Crystal record: Ti3VC3N (Amm2)

This crystal was built from Ti3NbC3N (Amm2; itself made from TiC by substitution) by replacing Nb by V.

Method
r2SCAN: meta-GGA DFT (our DFT code), gave the structure
PBEsol: plane-wave DFT (our DFT code), relaxed for itself

Computing times, on virtual CPUs of a shared AMD EPYC server
Method | k-points | One run
r2SCAN (our DFT code) | 11×7×7 | 53 s on 1 CPU
PBEsol (our DFT code) | 11×7×7 | 41 s on 1 CPU
OFR2 (VASP) | 11×7×7 | not given
r2SCAN+D3(BJ)-ATM+SOC (our DFT code) | 11×7×7 | 2.6 min on 1 CPU
HSE06 (our DFT code) | 9×6×6 | 1.8 min on 2 CPUs
One run is the wall time to compute the 8-atom cell from scratch, at fixed geometry with those k-points, plus any analysis of its bands, orbitals and charges, which differs between methods.

The formation energy's elemental references include diamond-cubic C. The resistivity is only the part that phonons cause in a perfect, ordered crystal, by the Boltzmann equation with harmonic phonons and no thermal expansion. In tests, half of 74 compounds measured 1.1 to 2 times r2SCAN's value, or 1.2 to 2.1 times PBEsol's, in part from their defects. A quarter measured more, carbides often several times as much, and a few about a third less than was computed. The mean over directions is the inverse of the mean conductivity, and is near a polycrystal's value.

Properties
Formation energy (eV/atom): r2SCAN gives −1.170, PBEsol gives −1.090
Volume per atom (Å³): r2SCAN gives 9.64, PBEsol gives 9.43
Resistivity from phonons at 300 K (mean over directions), in μΩ cm: r2SCAN gives 25.9, PBEsol gives 21.9
Bulk modulus (GPa): PBEsol gives 290

It has no band gap in r2SCAN, and the states at the Fermi level are mainly Ti d and V d. It has none in HSE06 either.

Stability
At 0 K, r2SCAN finds no imaginary vibration in a supercell of 128 atoms.

Structure
data_Ti3VC3N
_symmetry_space_group_name_H-M 'Amm2'
_symmetry_Int_Tables_number 38
_cell_length_a 3.002
_cell_length_b 6.015
_cell_length_c 8.544
_cell_angle_alpha 90
_cell_angle_beta 90
_cell_angle_gamma 90
loop_
_atom_site_label
_atom_site_fract_x
_atom_site_fract_y
_atom_site_fract_z
C1 0 0.2437 0.4996
C2 0.5 0 0.2532
N1 0.5 0 0.7498
Ti1 0 0.2523 0.2505
Ti2 0.5 0 0.0026
V1 0.5 0 0.4942